PbCd2SnSe4 (Pmmm)

This crystal was modelled from PbCd2SnTe4 (Pmmm; itself made from PbCdTe2 by substitution) by replacing Te by Se.

We optimised the atoms and lattice with plane-wave r2SCAN in VASP, keeping the symmetry. For comparison we relaxed it with PBEsol (VASP), the machine-learned potential SevenNet-l3i5 and mBEEF (VASP).

Computing times, on virtual CPUs of a shared Intel Xeon server
Method | k-points | One run
r2SCAN (VASP) | 8×6×4 | not given
r2SCAN (GPAW) | 8×6×4 | 2.2 min on 8 CPUs
PBEsol (VASP) | 8×6×4 | not given
LAK (VASP) | 8×6×4 | not given
mBEEF (VASP) | 8×6×4 | not given
HSE06 (VASP) | 8×6×4 | not given
HSE12s (VASP) | 8×6×4 | not given
SevenNet-l3i5 | n/a | under 1 s on 1 CPU
One run is the wall time to compute the 8-atom cell from scratch, at fixed geometry with those k-points, plus any analysis of its bands, orbitals and charges, which differs between methods. HSE06 (VASP) takes its exact exchange from every second k-point along each axis.

A machine-learned potential finds that this structure, once disturbed, distorts and gains at least 9 meV per atom. mBEEF is a meta-GGA that was fitted to molecules, solids and adsorption together. The density of states is a broadened average over interpolated bands, and can be 20% or more from the value at the Fermi level itself.

The crystal is orthorhombic (Pmmm). Its primitive cell in extended XYZ format, in Å:
8
Lattice="4.1661 0 0 0 5.8892 0 0 0 8.3519" pbc="T T T"
Cd 0 0 6.262
Cd 0 0 2.09
Sn 2.083 2.945 0
Se 0 2.945 6.329
Se 2.083 0 0
Se 0 2.945 2.023
Se 2.083 0 4.176
Pb 2.083 2.945 4.176

Property | Method and value
Formation energy (eV/atom) | r2SCAN gives −0.559, PBEsol gives −0.454, SevenNet-l3i5 gives −0.469, mBEEF gives −0.426
Volume per atom (Å³) | r2SCAN gives 25.61, PBEsol gives 24.80, SevenNet-l3i5 gives 26.25, mBEEF gives 25.76
Bulk modulus (GPa) | SevenNet-l3i5 gives 53
Density of states at E_F (states/eV per atom) | r2SCAN gives 0.14, PBEsol gives 0.17, mBEEF gives 0.14

It has no band gap in r2SCAN, and the states at the Fermi level are mainly Se p and Cd s. It has none in HSE06 or HSE12s either.

At 0 K, SevenNet-l3i5 finds it unstable, with imaginary vibration at the zone centre (down to 35i cm⁻¹).